Relaxed structures: PrHg2

Films of PrHg2 with (11-20) faces were cut to different thicknesses. Each has the bulk's composition, and bare surfaces. The in-plane lattice was held at the bulk's, and all atoms relaxed.

PrHg2 (P6/mmm), spin-polarized, not the ground state, relaxed in PBE (VASP):
{"group": "P6/mmm", "cell": {"a": 5.141, "c": 3.376}, "sites": [["Hg", "2d", "1/3", "2/3", 0.5], ["Pr", "1a", 0, 0, 0]]}

The (11-20) surface of PrHg2 (P6/mmm), 5.1 Å film, spin-polarized, not the ground state, relaxed in PBE (VASP):
6
Lattice="3.3753 0 0 0 8.9061 0 0 0 15.5316" pbc="T T F"
Hg 1.688 1.626 6.202
Hg 1.688 7.28 6.202
Pr 0 4.453 7.001
Pr 0 0 8.531
Hg 1.688 2.827 9.33
Hg 1.688 6.079 9.33
